Trigonal Hf4Si2CP from first principles

This crystal was derived from Ti4Si2CN (P-3m1) by replacing Ti by Hf, then replacing N by P.

How was it computed?
The geometry is from r2SCAN (our DFT code, 500 eV cutoff) under symmetry constraints. Values from the hybrid HSE06 (our DFT code), PBEsol (our DFT code) and the machine-learned potential SevenNet-0 follow a separate relaxation.

Computing times, on virtual CPUs of a shared AMD EPYC server
Method | k-points | One run
r2SCAN (our DFT code) | 14×14×3 | 66 s on 1 CPU
r2SCAN (VASP) | 14×14×3 | not given
PBEsol (our DFT code) | 14×14×3 | 40 s on 1 CPU
revTPSS (VASP) | 14×14×3 | not given
HSE06 (our DFT code) | 11×11×3 | 60 s on 8 CPUs
SevenNet-0 | n/a | under 1 s on 1 CPU
One run is the wall time to compute the 8-atom cell from scratch, at fixed geometry with those k-points, plus any analysis of its bands, orbitals and charges, which differs between methods.

The formation energy's elemental references include diamond-cubic C and orthorhombic P. HSE06 tends to make a metal's bands too wide and its moments too large, so a GGA is often nearer to measurement. The density of states is a broadened average over interpolated bands, and can be 20% or more from the value at the Fermi level itself.

Where are the atoms?
The crystal is trigonal (P-3m1). Its primitive cell in POSCAR format:
Hf4Si2CP
1.0
3.4398 0 0
-1.7199 2.979 0
0 0 13.197
C P Si Hf
1 1 2 4
Direct
0 0 0
0 0 0.5
0.3333 0.6667 0.7599
0.6667 0.3333 0.2401
0.3333 0.6667 0.0943
0.6667 0.3333 0.9057
0.3333 0.6667 0.3819
0.6667 0.3333 0.6181

What does the calculation predict?
Property | r2SCAN | HSE06 | PBEsol | SevenNet-0
Formation energy (eV/atom) | −0.849 | −0.844 | −0.847 | −0.912
Volume per atom (Å³) | 16.90 | 16.83 | 16.47 | 17.04
Bulk modulus (GPa) | 152 | 156 | 157 | 161
Density of states at E_F (states/eV per atom) | 0.52 | 0.39 | 0.44 | n/a
Shear modulus (GPa) | 55 | 69 | 71 | 68
Debye temperature from elasticity (K) | 304 | 341 | 345 | 340
Highest phonon at Γ (cm⁻¹) | n/a | 529 | 535 | 462

It has no band gap in r2SCAN, and the states at the Fermi level are mainly Hf d. It has none in HSE06 either.

What is known of its stability?
At 0 K, PBEsol finds no imaginary vibration at the zone centre.